Relaxed structures: La2YAg

One point defect at a time was put into La2YAg: Ag vacancy; Ag interstitial. The perfect cell has 32 atoms. Its lattice was held, and the atoms relaxed.

La2YAg (C2/m), relaxed in r2SCAN:
{"group": "C2/m", "cell": {"a": 7.528, "b": 7.528, "c": 9.473, "beta": 113.41}, "sites": [["Ag", "4h", 0, 0.2502, 0.5], ["La", "4e", 0.25, 0.25, 0], ["La", "4i", 0.1346, 0, 0.2701], ["Y", "4i", 0.1586, 0.5, 0.3178]]}

La2YAg (C2/m), relaxed in PBEsol:
{"group": "C2/m", "cell": {"a": 7.381, "b": 7.382, "c": 9.22, "beta": 113.59}, "sites": [["Ag", "4h", 0, 0.2501, 0.5], ["La", "4e", 0.25, 0.25, 0], ["La", "4i", 0.1359, 0, 0.2719], ["Y", "4i", 0.1531, 0.5, 0.3064]]}

La2YAg (C2/m), relaxed in r2SCAN+D3(BJ)-ATM:
{"group": "C2/m", "cell": {"a": 7.48, "b": 7.48, "c": 9.394, "beta": 113.46}, "sites": [["Ag", "4h", 0, 0.2499, 0.5], ["La", "4e", 0.25, 0.25, 0], ["La", "4i", 0.1349, 0, 0.269], ["Y", "4i", 0.1583, 0.5, 0.3161]]}

A neutral Ag vacancy in La2YAg (C2/m), 32-atom cell, relaxed in r2SCAN:
{"group": "C2", "cell": {"a": 15.056, "b": 15.056, "c": 9.473, "beta": 113.41}, "sites": [["Ag", "2b", 0, 0.1256, 0.5], ["Ag", "2b", 0, 0.6243, 0.5], ["Ag", "2b", 0, 0.8749, 0.5], ["Ag", "4c", 0.2497, 0.3751, 0.5011], ["Ag", "4c", 0.2497, 0.1249, 0.4976], ["La", "4c", 0.0658, 0.4998, 0.2738], ["La", "4c", 0.0665, 0.0007, 0.2702], ["La", "4c", 0.1264, 0.6241, 0.0106], ["La", "4c", 0.1271, 0.3757, 0.014], ["La", "4c", 0.1279, 0.8741, 0.0063], ["La", "4c", 0.1293, 0.126, 0.0139], ["La", "4c", 0.1805, 0.25, 0.7287], ["La", "4c", 0.181, 0.7493, 0.7283], ["Y", "4c", 0.0778, 0.2524, 0.3219], ["Y", "4c", 0.0794, 0.7499, 0.317], ["Y", "4c", 0.1684, 0.4977, 0.6815], ["Y", "4c", 0.1705, 0.0003, 0.6809]]}

A neutral Ag vacancy in La2YAg (C2/m), 32-atom cell, relaxed in PBEsol:
{"group": "C2", "cell": {"a": 14.762, "b": 14.763, "c": 9.22, "beta": 113.59}, "sites": [["Ag", "2b", 0, 0.1249, 0.5], ["Ag", "2b", 0, 0.6252, 0.5], ["Ag", "2b", 0, 0.8746, 0.5], ["Ag", "4c", 0.2496, 0.8753, 0.4989], ["Ag", "4c", 0.2497, 0.6247, 0.5002], ["La", "4c", 0.0666, 0.4983, 0.2778], ["La", "4c", 0.0678, 0.0006, 0.2716], ["La", "4c", 0.1247, 0.6242, 0.0052], ["La", "4c", 0.1269, 0.8738, 0.004], ["La", "4c", 0.1272, 0.3762, 0.0121], ["La", "4c", 0.1275, 0.1261, 0.0058], ["La", "4c", 0.179, 0.2515, 0.7242], ["La", "4c", 0.1816, 0.7492, 0.727], ["Y", "4c", 0.0759, 0.2509, 0.3089], ["Y", "4c", 0.076, 0.7496, 0.3047], ["Y", "4c", 0.1728, 0.4993, 0.6952], ["Y", "4c", 0.1732, 0.0004, 0.6929]]}

A neutral Ag interstitial in La2YAg (C2/m), 32-atom cell, relaxed in r2SCAN:
{"group": "C2/m", "cell": {"a": 15.056, "b": 15.056, "c": 9.473, "beta": 113.41}, "sites": [["Ag", "2a", 0, 0, 0], ["Ag", "4h", 0, 0.126, 0.5], ["Ag", "4h", 0, 0.3812, 0.5], ["Ag", "8j", 0.2442, 0.3783, 0.4895], ["La", "4i", 0.179, 0, 0.7326], ["La", "4i", 0.1828, 0.5, 0.7182], ["La", "8j", 0.0666, 0.246, 0.267], ["La", "8j", 0.1317, 0.3694, 0.0003], ["La", "8j", 0.1473, 0.1441, 0.0015], ["Y", "4i", 0.0746, 0.5, 0.2975], ["Y", "4i", 0.0835, 0, 0.3336], ["Y", "8j", 0.1688, 0.25, 0.6742]]}

A neutral Ag interstitial in La2YAg (C2/m), 32-atom cell, relaxed in PBEsol:
{"group": "C2/m", "cell": {"a": 14.762, "b": 14.763, "c": 9.22, "beta": 113.59}, "sites": [["Ag", "2a", 0, 0, 0], ["Ag", "4h", 0, 0.1274, 0.5], ["Ag", "4h", 0, 0.3815, 0.5], ["Ag", "8j", 0.2422, 0.3784, 0.4859], ["La", "4i", 0.1794, 0, 0.7371], ["La", "4i", 0.184, 0.5, 0.7218], ["La", "8j", 0.0664, 0.2455, 0.2662], ["La", "8j", 0.1296, 0.3706, 0.0006], ["La", "8j", 0.1466, 0.1441, 0.0012], ["Y", "4i", 0.071, 0.5, 0.2868], ["Y", "4i", 0.0845, 0, 0.3353], ["Y", "8j", 0.1703, 0.2508, 0.6792]]}

A neutral Ag interstitial in La2YAg (C2/m), 32-atom cell, relaxed in r2SCAN+D3(BJ)-ATM:
{"group": "C2/m", "cell": {"a": 14.961, "b": 14.961, "c": 9.394, "beta": 113.46}, "sites": [["Ag", "2a", 0, 0, 0], ["Ag", "4h", 0, 0.126, 0.5], ["Ag", "4h", 0, 0.3821, 0.5], ["Ag", "8j", 0.2433, 0.3791, 0.4878], ["La", "4i", 0.1792, 0, 0.7349], ["La", "4i", 0.1836, 0.5, 0.7203], ["La", "8j", 0.0663, 0.2458, 0.2658], ["La", "8j", 0.1323, 0.3687, 0.0001], ["La", "8j", 0.1475, 0.1446, 0.0015], ["Y", "4i", 0.073, 0.5, 0.2927], ["Y", "4i", 0.0839, 0, 0.334], ["Y", "8j", 0.1688, 0.2504, 0.6737]]}
